Relaxed structures: Zr3O

In Zr3O, one O atom in 8 was replaced by C, N or P. All runs used one cell of 32 atoms, in which the atoms and the lattice relaxed.

C substituting for O in Zr3O (R-3c), 1 in 8, relaxed in PBE (Quantum ESPRESSO):
{"group": "R-3", "cell": {"a": 11.327, "c": 15.705}, "sites": [["C", "3b", 0, 0, 0.5], ["O", "3a", 0, 0, 0], ["O", "9d", 0, 0.5, 0.5], ["O", "9e", 0, 0.5, 0], ["Zr", "18f", 0.0004, 0.6717, 0.7493], ["Zr", "18f", 0.0005, 0.8295, 0.2495], ["Zr", "18f", 0.0028, 0.1647, 0.4164], ["Zr", "18f", 0.0042, 0.8377, 0.9165]]}

N substituting for O in Zr3O (R-3c), 1 in 8, relaxed in PBE (Quantum ESPRESSO):
{"group": "R-3", "cell": {"a": 11.319, "c": 15.646}, "sites": [["N", "3b", 0, 0, 0.5], ["O", "3a", 0, 0, 0], ["O", "9d", 0, 0.5, 0.5], ["O", "9e", 0, 0.5, 0], ["Zr", "18f", 0.0003, 0.8295, 0.2499], ["Zr", "18f", 0.0006, 0.6712, 0.7496], ["Zr", "18f", 0.0037, 0.8373, 0.9165], ["Zr", "18f", 0.0043, 0.1648, 0.4173]]}

P substituting for O in Zr3O (R-3c), 1 in 8, relaxed in PBE (Quantum ESPRESSO):
{"group": "R-3", "cell": {"a": 11.377, "c": 15.904}, "sites": [["O", "3a", 0, 0, 0], ["O", "9d", 0, 0.5, 0.5], ["O", "9e", 0, 0.5, 0], ["P", "3b", 0, 0, 0.5], ["Zr", "18f", 0.0004, 0.1707, 0.7507], ["Zr", "18f", 0.0018, 0.3396, 0.9144], ["Zr", "18f", 0.0051, 0.8273, 0.5927], ["Zr", "18f", 0.0099, 0.8402, 0.9182]]}
